Relaxed structures: MgCdZnSe3

Films of MgCdZnSe3 with (11-20) faces were cut to different thicknesses. Each has the bulk's composition, and bare surfaces. Indices refer to the conventional cell of the ordered crystal (P3m1). The in-plane lattice was held at the bulk's, and all atoms relaxed.

MgCdZnSe3 (P3m1), relaxed in HSE06:
{"group": "P3m1", "cell": {"a": 4.193, "c": 10.299}, "sites": [["Cd", "1c", "2/3", "1/3", 0.3323], ["Mg", "1a", 0, 0, 0.6727], ["Se", "1a", 0, 0, 0.9235], ["Se", "1b", "1/3", "2/3", 0.2354], ["Se", "1c", "2/3", "1/3", 0.5897], ["Zn", "1b", "1/3", "2/3", 0.9963]]}

The (11-20) surface of MgCdZnSe3 (P3m1), 4.2 Å film, relaxed in HSE06:
12
Lattice="10.2996 0 0 0 7.2624 0 0 0 15.0801" pbc="T T F"
Se 7.976 3.503 6.204
Se 4.396 1.024 6.299
Se 0.914 5.796 6.471
Cd 6.795 1.421 7.19
Zn 10.144 3.751 7.192
Mg 3.248 6.292 7.294
Mg 3.248 2.661 7.786
Zn 10.144 0.12 7.888
Cd 6.795 5.052 7.89
Se 0.914 2.165 8.61
Se 4.396 4.655 8.781
Se 7.976 7.134 8.876

The (11-20) surface of MgCdZnSe3 (P3m1), 4.2 Å film, relaxed in PBEsol:
12
Lattice="10.2182 0 0 0 7.1999 0 0 0 15.0801" pbc="T T F"
Se 7.92 3.466 6.204
Se 4.372 1.04 6.264
Se 0.907 5.707 6.472
Cd 6.738 1.407 7.208
Zn 10.058 3.687 7.217
Mg 3.215 6.291 7.343
Mg 3.215 2.691 7.737
Zn 10.058 0.087 7.863
Cd 6.738 5.007 7.872
Se 0.907 2.107 8.608
Se 4.372 4.64 8.817
Se 7.92 7.066 8.876

The (11-20) surface of MgCdZnSe3 (P3m1), 4.2 Å film, relaxed in r2SCAN:
12
Lattice="10.2788 0 0 0 7.2373 0 0 0 15.0801" pbc="T T F"
Se 7.97 3.487 6.187
Se 4.395 1.012 6.301
Se 0.901 5.779 6.485
Cd 6.789 1.419 7.207
Zn 10.115 3.742 7.192
Mg 3.237 6.272 7.308
Mg 3.237 2.653 7.772
Zn 10.115 0.124 7.888
Cd 6.789 5.038 7.874
Se 0.901 2.161 8.595
Se 4.395 4.63 8.779
Se 7.97 7.106 8.893

The (11-20) surface of MgCdZnSe3 (P3m1), 6.2 Å film, relaxed in HSE06:
18
Lattice="10.2996 0 0 0 7.2624 0 0 0 17.1602" pbc="T T F"
Se 7.89 3.66 6.246
Se 4.226 1.184 6.351
Se 0.81 5.983 6.467
Cd 6.755 1.41 6.793
Mg 3.286 6.18 6.838
Zn 10.166 3.828 6.964
Se 0.862 2.278 8.58
Mg 3.479 2.259 8.58
Se 4.378 4.689 8.58
Cd 7.073 4.656 8.58
Zn 0.128 7.085 8.58
Se 7.935 7.166 8.58
Zn 10.166 3.828 10.197
Mg 3.286 6.18 10.322
Cd 6.755 1.41 10.368
Se 0.81 5.983 10.693
Se 4.226 1.184 10.81
Se 7.89 3.66 10.914

The (11-20) surface of MgCdZnSe3 (P3m1), 6.2 Å film, relaxed in PBEsol:
18
Lattice="10.2182 0 0 0 7.1999 0 0 0 17.1602" pbc="T T F"
Se 7.831 3.631 6.248
Se 4.192 1.195 6.332
Se 0.778 5.933 6.475
Cd 6.692 1.411 6.848
Mg 3.259 6.13 6.855
Zn 10.072 3.799 7.016
Se 0.85 2.238 8.58
Mg 3.465 2.229 8.58
Se 4.376 4.644 8.58
Cd 7.047 4.59 8.58
Zn 0.138 7.01 8.58
Se 7.887 7.088 8.58
Zn 10.072 3.799 10.144
Cd 6.692 1.411 10.312
Mg 3.259 6.13 10.306
Se 0.778 5.933 10.685
Se 4.192 1.195 10.828
Se 7.831 3.631 10.912

The (11-20) surface of MgCdZnSe3 (P3m1), 6.2 Å film, relaxed in r2SCAN:
18
Lattice="10.2788 0 0 0 7.2373 0 0 0 17.1602" pbc="T T F"
Se 7.885 3.649 6.239
Se 4.213 1.185 6.351
Se 0.802 5.96 6.477
Cd 6.737 1.411 6.813
Mg 3.28 6.155 6.835
Zn 10.136 3.824 6.99
Se 0.85 2.267 8.58
Mg 3.466 2.255 8.58
Cd 7.074 4.622 8.58
Se 4.378 4.674 8.58
Zn 0.132 7.057 8.58
Se 7.933 7.133 8.58
Zn 10.136 3.824 10.17
Cd 6.737 1.411 10.347
Mg 3.28 6.155 10.325
Se 0.802 5.96 10.683
Se 4.213 1.185 10.809
Se 7.885 3.649 10.922

The (11-20) surface of MgCdZnSe3 (P3m1), 8.3 Å film, relaxed in HSE06:
24
Lattice="10.2996 0 0 0 7.2624 0 0 0 19.2403" pbc="T T F"
Se 7.922 3.632 6.162
Se 4.242 1.184 6.283
Se 0.786 5.984 6.48
Cd 6.74 1.452 6.877
Mg 3.23 6.261 6.979
Zn 10.135 3.846 7.067
Cd 6.984 4.742 8.345
Mg 3.455 2.324 8.416
Zn 0.07 7.164 8.489
Se 0.858 2.311 8.645
Se 7.901 7.202 8.644
Se 4.325 4.736 8.661
Se 4.325 1.105 10.579
Se 7.901 3.571 10.596
Se 0.858 5.942 10.596
Zn 0.07 3.532 10.751
Mg 3.455 5.955 10.824
Cd 6.984 1.111 10.895
Zn 10.135 0.215 12.173
Mg 3.23 2.63 12.261
Cd 6.74 5.083 12.364
Se 0.786 2.353 12.761
Se 4.242 4.815 12.957
Se 7.922 0.001 13.079

The (11-20) surface of MgCdZnSe3 (P3m1), 8.3 Å film, relaxed in PBEsol:
24
Lattice="10.2182 0 0 0 7.1999 0 0 0 19.2403" pbc="T T F"
Se 7.864 3.597 6.171
Se 4.214 1.187 6.26
Se 0.753 5.932 6.502
Cd 6.674 1.454 6.943
Mg 3.197 6.224 7.03
Zn 10.037 3.817 7.124
Cd 6.946 4.685 8.349
Mg 3.435 2.307 8.399
Zn 0.073 7.093 8.506
Se 0.842 2.279 8.661
Se 4.315 4.696 8.691
Se 7.848 7.129 8.662
Se 4.315 1.096 10.549
Se 7.848 3.529 10.578
Se 0.842 5.879 10.579
Zn 0.073 3.493 10.734
Mg 3.435 5.907 10.841
Cd 6.946 1.085 10.891
Zn 10.037 0.217 12.116
Mg 3.197 2.624 12.21
Cd 6.674 5.054 12.297
Se 0.753 2.332 12.738
Se 4.214 4.787 12.98
Se 7.864 7.197 13.069

The (11-20) surface of MgCdZnSe3 (P3m1), 8.3 Å film, relaxed in r2SCAN:
24
Lattice="10.2788 0 0 0 7.2373 0 0 0 19.2403" pbc="T T F"
Se 7.92 3.616 6.152
Se 4.233 1.185 6.286
Se 0.771 5.964 6.5
Cd 6.725 1.453 6.904
Mg 3.22 6.24 6.977
Zn 10.103 3.84 7.091
Cd 6.977 4.714 8.337
Mg 3.447 2.319 8.419
Zn 0.072 7.137 8.505
Se 0.85 2.301 8.644
Se 4.32 4.724 8.661
Se 7.895 7.17 8.656
Se 4.32 1.105 10.579
Se 7.895 3.551 10.585
Se 0.85 5.92 10.596
Zn 0.072 3.518 10.736
Mg 3.447 5.937 10.822
Cd 6.977 1.095 10.903
Zn 10.103 0.221 12.149
Mg 3.22 2.621 12.263
Cd 6.725 5.072 12.336
Se 0.771 2.345 12.74
Se 4.233 4.803 12.955
Se 7.92 7.235 13.089

The (11-20) surface of MgCdZnSe3 (P3m1), 10.4 Å film, relaxed in HSE06:
30
Lattice="10.2996 0 0 0 7.2624 0 0 0 21.3203" pbc="T T F"
Se 7.911 3.677 6.162
Se 4.198 1.23 6.302
Se 0.771 6.009 6.514
Cd 6.714 1.488 6.79
Mg 3.227 6.272 6.912
Zn 10.126 3.862 7.055
Cd 7.004 4.741 8.398
Mg 3.435 2.328 8.483
Se 7.898 7.215 8.524
Se 0.84 2.321 8.637
Se 4.338 4.735 8.566
Zn 0.075 7.164 8.56
Se 4.245 1.139 10.66
Cd 6.915 1.138 10.66
Zn 0.057 3.568 10.66
Se 7.883 3.608 10.66
Mg 3.454 5.945 10.66
Se 0.843 5.977 10.66
Se 0.84 2.321 12.684
Mg 3.435 2.328 12.838
Se 4.338 4.735 12.755
Zn 0.075 7.164 12.76
Se 7.898 7.215 12.797
Cd 7.004 4.741 12.923
Zn 10.126 3.862 14.265
Mg 3.227 6.272 14.408
Cd 6.714 1.488 14.53
Se 0.771 6.009 14.807
Se 4.198 1.23 15.018
Se 7.911 3.677 15.158

The (11-20) surface of MgCdZnSe3 (P3m1), 10.4 Å film, relaxed in PBEsol:
30
Lattice="10.2182 0 0 0 7.1999 0 0 0 21.3203" pbc="T T F"
Se 7.857 3.646 6.181
Se 4.164 1.241 6.29
Se 0.733 5.96 6.549
Cd 6.646 1.494 6.864
Mg 3.194 6.232 6.952
Zn 10.029 3.832 7.126
Cd 6.975 4.687 8.411
Mg 3.413 2.305 8.484
Se 7.845 7.148 8.548
Se 4.335 4.691 8.576
Zn 0.077 7.097 8.589
Se 0.823 2.289 8.666
Se 4.213 1.131 10.66
Cd 6.855 1.122 10.66
Zn 0.056 3.535 10.66
Se 7.828 3.57 10.66
Se 0.824 5.918 10.66
Mg 3.434 5.881 10.66
Se 0.823 2.289 12.655
Se 4.335 4.691 12.745
Zn 0.077 7.097 12.731
Mg 3.413 2.305 12.836
Se 7.845 7.148 12.772
Cd 6.975 4.687 12.909
Zn 10.029 3.832 14.194
Mg 3.194 6.232 14.368
Cd 6.646 1.494 14.456
Se 0.733 5.96 14.771
Se 4.164 1.241 15.03
Se 7.857 3.646 15.139

The (11-20) surface of MgCdZnSe3 (P3m1), 10.4 Å film, relaxed in r2SCAN:
30
Lattice="10.2788 0 0 0 7.2373 0 0 0 21.3203" pbc="T T F"
Se 7.91 3.664 6.158
Se 4.185 1.231 6.306
Se 0.76 5.987 6.538
Cd 6.695 1.493 6.816
Mg 3.22 6.248 6.914
Zn 10.095 3.856 7.089
Cd 7.002 4.714 8.397
Mg 3.422 2.322 8.485
Se 7.894 7.187 8.531
Se 0.829 2.313 8.648
Se 4.337 4.719 8.567
Zn 0.077 7.138 8.576
Se 4.23 1.138 10.66
Cd 6.895 1.128 10.66
Zn 0.055 3.557 10.66
Se 7.875 3.592 10.66
Mg 3.449 5.921 10.66
Se 0.838 5.953 10.66
Se 0.829 2.313 12.673
Zn 0.077 7.138 12.744
Mg 3.422 2.322 12.835
Se 4.337 4.719 12.753
Se 7.894 7.187 12.789
Cd 7.002 4.714 12.924
Zn 10.095 3.856 14.232
Mg 3.22 6.248 14.406
Cd 6.695 1.493 14.504
Se 0.76 5.987 14.783
Se 4.185 1.231 15.015
Se 7.91 3.664 15.163
